HgV2P4O14 (P-1)

The starting structure is Materials Project mp-505236.

Method
VASP relaxed the atoms and the lattice in PBE+U, with PBE PAW potentials (O, P, V_pv, Hg), a 520 eV cutoff, Gaussian smearing of 0.05 eV, U = 3.25 eV on V d and 5×4×3 k-points along the computed cell's own vectors. r2SCAN was run once at that geometry, with no U, from the same starting spins. The spins are collinear and spin–orbit coupling is left out, so no moment has an orbital part. An atom's moment is the part within a sphere round it, so the atoms' moments needn't add up to the cell's. In a test, such moments on V to Ni lay typically 0.2 to 0.4 μB from measured ordered moments. In a test, a search of spin orders like the one below ended with antiparallel spins for three in four known antiferromagnets, and with parallel ones for seven in eight ferromagnets.

Computing times, on virtual CPUs of a shared Intel Xeon server
Method | k-points | Work | Runs | Total CPU time
PBE+U (VASP) | 5×4×3 | 1 cell of 21 atoms, relaxed | 6 | 4.2 h
r2SCAN (VASP) | 5×4×3 | 1 cell of 21 atoms, fixed geometry | 1 | 66 min
A total includes any relaxation, mostly from another method's geometry, and further runs for band edges, spin states, other properties or references, whose cells and meshes can differ.

The PBE+U formation energy is against the pure elements, each relaxed by the same method but with no U on V. It includes the fitted corrections of Wang et al. (2021) that the Materials Project uses: −0.687 eV for each O and −1.700 eV for each V. In a test on known compounds, such values lay typically 0.05 eV per atom from measured enthalpies, and over 0.18 in one case of ten. It doesn't show whether the crystal is stable against other compounds.

Results
Net spin moment of the 21-atom cell: PBE+U gives 4.00 μB, r2SCAN gives 4.00 μB
Formation energy: PBE+U gives −2.529 eV/atom
Volume: PBE+U gives 13.12 Å³ per atom

In PBE+U the state given has parallel spins, and a gap at the computed k-points. Its spins started with sizes of 3 μB on V. The crystal was first relaxed from a start with parallel spins, and one other pattern of signs was then tried at that geometry. The first state is the one given. The other had antiparallel spins that cancel, and lay 2 meV per atom of V above it. So small a difference leaves the true order open. The relaxation kept the symmetry of the atoms and their starting spins. Any distortions of under 0.02 Å were then averaged out.

Structure
The crystal is triclinic, P-1 (No. 2), with a = 4.954 Å, b = 6.973 Å, c = 8.305 Å, α = 93.0°, β = 94.1°, γ = 105.2°. These and the sites are of the conventional cell, and the computed one has 21 atoms.

Element | Site | Position | Spin moment in PBE+U (μB) | Spin moment in r2SCAN (μB)
O | 2i | 0.7803, 0.4682, 0.1527 | 0.00 | 0.00
O | 2i | 0.5348, 0.2596, 0.3693 | −0.01 | −0.01
O | 2i | 0.2435, 0.5515, 0.3242 | 0.00 | 0.00
O | 2i | 0.1520, 0.2984, 0.5977 | 0.00 | 0.01
O | 2i | 0.8276, 0.1149, 0.1889 | −0.01 | −0.01
O | 2i | 0.1124, 0.8114, 0.1572 | 0.00 | 0.01
O | 2i | 0.3739, 0.1881, 0.0654 | −0.01 | −0.01
P | 2i | 0.0136, 0.6385, 0.2576 | 0.00 | 0.00
P | 2i | 0.6183, 0.2422, 0.1938 | 0.01 | 0.01
V | 1h | 1/2, 1/2, 1/2 | 1.89 | 1.85
V | 1a | 0, 0, 0 | 1.89 | 1.84
Hg | 1b | 0, 0, 1/2 | 0.01 | 0.02